Relaxed structures: YSc5AlN7

One point defect at a time was put into YSc5AlN7: N vacancy (site 1 of 7); Sc vacancy (site 2 of 5); Y-on-Sc antisite (site 4 of 5). The perfect cell has 28 atoms. Its lattice was held, and the atoms relaxed.

YSc5AlN7 (Cm), relaxed in PBEsol:
{"group": "Cm", "cell": {"a": 13.836, "b": 3.169, "c": 7.771, "beta": 112.27}, "sites": [["Al", "2a", 0.1496, 0, 0.4293], ["N", "2a", 0.0043, 0, 0.5135], ["N", "2a", 0.0787, 0.5, 0.2226], ["N", "2a", 0.1427, 0, 0.9305], ["N", "2a", 0.2096, 0.5, 0.6278], ["N", "2a", 0.2794, 0, 0.363], ["N", "2a", 0.3525, 0.5, 0.0566], ["N", "2a", 0.4282, 0, 0.7876], ["Sc", "2a", 0.0013, 0, 0.9982], ["Sc", "2a", 0.073, 0.5, 0.715], ["Sc", "2a", 0.2118, 0.5, 0.1434], ["Sc", "2a", 0.2831, 0, 0.8499], ["Sc", "2a", 0.3553, 0.5, 0.5742], ["Y", "2a", 0.4309, 0, 0.2883]]}

A neutral N vacancy (site 1 of 7) in YSc5AlN7 (Cm), 28-atom cell, relaxed in r2SCAN:
27
Lattice="0 -6.3729 0 -6.9622 -1.5932 0.0135 -4.0167 1.5932 -7.2302" pbc="T T T"
Sc -4.054 -4.773 -7.216
N -6.209 -4.779 -6.723
Sc -8.381 -4.786 -6.139
Sc -8.479 -1.584 -6.112
N -3.662 -3.178 -5.687
N -3.649 -0.008 -5.694
Sc -5.873 -3.237 -5.112
Sc -5.876 0.05 -5.114
N -8.031 -6.391 -4.528
N -8.035 -3.177 -4.519
Sc -3.245 -4.767 -4.151
Sc -3.273 -1.606 -4.172
N -5.515 -4.781 -3.706
N -5.578 -1.593 -3.711
Al -7.744 -1.617 -3.158
Al -7.797 -4.763 -3.044
N -2.804 -3.187 -2.613
N -2.804 0.001 -2.615
Y -5.157 -6.383 -2.072
Y -5.127 -3.179 -2.055
N -7.402 -6.331 -1.583
N -7.402 -3.211 -1.608
Sc -2.517 -4.833 -1.101
Sc -2.521 -1.539 -1.101
N -4.743 -4.774 -0.392
N -4.72 -1.6 -0.396
Sc -6.9 -4.788 0.01

A neutral N vacancy (site 1 of 7) in YSc5AlN7 (Cm), 28-atom cell, relaxed in PBEsol:
27
Lattice="-0.0003 -6.3373 0 -6.918 -1.5847 0.0152 -3.9892 1.5842 -7.1824" pbc="T T T"
Sc -4.024 -4.748 -7.173
N -6.168 -4.752 -6.678
Sc -8.329 -4.759 -6.092
Sc -8.425 -1.576 -6.061
N -3.625 -0.008 -5.655
N -3.639 -3.161 -5.648
Sc -5.833 -3.22 -5.085
Sc -5.834 0.048 -5.088
N -7.981 -6.352 -4.503
N -7.982 -3.159 -4.496
Sc -3.231 -4.739 -4.123
Sc -3.259 -1.598 -4.143
N -5.486 -4.755 -3.684
N -5.535 -1.583 -3.69
Al -7.685 -1.601 -3.122
Al -7.73 -4.739 -3.035
N -2.791 -3.171 -2.592
N -2.794 0.001 -2.59
Y -5.118 -6.347 -2.056
Y -5.089 -3.161 -2.039
N -7.353 -6.307 -1.569
N -7.352 -3.193 -1.586
Sc -2.506 -4.805 -1.091
Sc -2.509 -1.531 -1.092
N -4.716 -4.748 -0.388
N -4.688 -1.592 -0.392
Sc -6.854 -4.761 0.007

A neutral Sc vacancy (site 2 of 5) in YSc5AlN7 (Cm), 28-atom cell, spin-polarized, relaxed in r2SCAN:
27
Lattice="0 -6.3729 0 -6.9622 -1.5932 0.0135 -4.0167 1.5932 -7.2302" pbc="T T T"
Sc -4.073 -4.81 -7.163
Sc -4.054 -1.56 -7.159
N -6.229 -4.689 -6.818
N -6.212 -1.684 -6.814
Sc -8.317 -4.804 -6.135
Sc -8.291 -1.553 -6.096
N -3.669 -3.189 -5.677
N -3.483 0.003 -5.697
Sc -5.883 -3.194 -5.194
N -8.102 -6.366 -4.455
N -8.034 -3.211 -4.536
Sc -3.307 -4.806 -4.186
Sc -3.223 -1.578 -4.175
N -5.59 -4.683 -3.628
N -5.652 -1.691 -3.625
Al -7.76 -4.832 -3.141
Al -7.742 -1.549 -3.113
N -2.834 -0.013 -2.654
N -2.82 -3.174 -2.641
Y -5.192 -6.374 -2.133
Y -5.142 -3.181 -2.005
N -7.405 -6.375 -1.643
N -7.394 -3.168 -1.525
Sc -2.516 -4.782 -1.085
Sc -2.498 -1.588 -0.996
N -4.757 -4.793 -0.421
N -4.709 -1.576 -0.399

A neutral Sc vacancy (site 2 of 5) in YSc5AlN7 (Cm), 28-atom cell, spin-polarized, relaxed in PBEsol (doubtful):
27
Lattice="-0.0003 -6.3373 0 -6.918 -1.5847 0.0152 -3.9892 1.5842 -7.1824" pbc="T T T"
Sc -4.044 -4.78 -7.124
Sc -4.024 -1.556 -7.12
N -6.187 -4.664 -6.773
N -6.172 -1.675 -6.775
Sc -8.267 -4.781 -6.075
Sc -8.241 -1.542 -6.045
N -3.46 0 -5.67
N -3.642 -3.169 -5.643
Sc -5.837 -3.174 -5.145
N -7.978 -3.184 -4.502
N -8.066 -6.328 -4.439
Sc -3.3 -4.777 -4.153
Sc -3.239 -1.57 -4.143
N -5.531 -4.653 -3.606
N -5.563 -1.686 -3.609
Al -7.699 -4.794 -3.116
Al -7.683 -1.553 -3.1
N -2.803 -3.155 -2.62
N -2.823 -0.014 -2.634
Y -5.164 -6.34 -2.137
Y -5.107 -3.164 -1.994
N -7.357 -6.344 -1.621
N -7.35 -3.155 -1.512
Sc -2.512 -4.758 -1.071
Sc -2.493 -1.578 -0.983
N -4.723 -4.775 -0.411
N -4.677 -1.56 -0.387

A neutral Y-on-Sc antisite (site 4 of 5) in YSc5AlN7 (Cm), 28-atom cell, relaxed in r2SCAN:
28
Lattice="0 -6.3729 0 -6.9622 -1.5932 0.0135 -4.0167 1.5932 -7.2302" pbc="T T T"
Sc -4.051 -4.772 -7.22
N -6.148 -1.598 -6.754
N -6.211 -4.776 -6.726
Sc -8.403 -4.78 -6.159
Y -8.379 -1.593 -6.087
N -3.637 -3.186 -5.696
N -3.701 0 -5.685
Sc -5.843 -3.203 -5.155
Sc -5.843 0.017 -5.159
N -8.017 -6.309 -4.467
N -8.019 -3.25 -4.467
Sc -3.269 -4.766 -4.132
Sc -3.277 -1.607 -4.137
N -5.452 -4.771 -3.723
N -5.499 -1.602 -3.719
Al -7.836 -4.779 -3.125
Al -7.796 -1.596 -3.025
N -2.831 -3.183 -2.615
N -2.808 -0.004 -2.63
Y -5.166 -6.372 -2.098
Y -5.166 -3.187 -2.083
N -7.41 -6.395 -1.605
N -7.406 -3.164 -1.599
Sc -2.522 -4.786 -1.044
Sc -2.521 -1.587 -1.047
N -4.75 -4.819 -0.447
N -4.751 -1.553 -0.442
Sc -0.032 -3.194 -0.002

A neutral Y-on-Sc antisite (site 4 of 5) in YSc5AlN7 (Cm), 28-atom cell, relaxed in PBEsol:
28
Lattice="-0.0003 -6.3373 0 -6.918 -1.5847 0.0152 -3.9892 1.5842 -7.1824" pbc="T T T"
Sc -4.022 -4.746 -7.177
N -6.17 -4.75 -6.681
N -6.108 -1.589 -6.708
Sc -8.349 -4.753 -6.107
Y -8.328 -1.585 -6.043
N -3.615 -3.169 -5.655
N -3.678 0 -5.646
Sc -5.802 -3.184 -5.131
Sc -5.805 0.016 -5.133
N -7.966 -6.276 -4.442
N -7.967 -3.23 -4.443
Sc -3.251 -4.739 -4.104
Sc -3.258 -1.598 -4.107
N -5.426 -4.745 -3.697
N -5.472 -1.593 -3.694
Al -7.762 -4.752 -3.091
Al -7.728 -1.588 -3.016
N -2.821 -3.165 -2.594
N -2.798 -0.004 -2.609
Y -5.128 -6.337 -2.083
Y -5.128 -3.17 -2.067
N -7.359 -6.354 -1.587
N -7.355 -3.153 -1.58
Sc -2.511 -4.759 -1.036
Sc -2.511 -1.579 -1.038
N -4.72 -4.793 -0.443
N -4.721 -1.544 -0.438
Sc -0.028 -3.176 -0.006
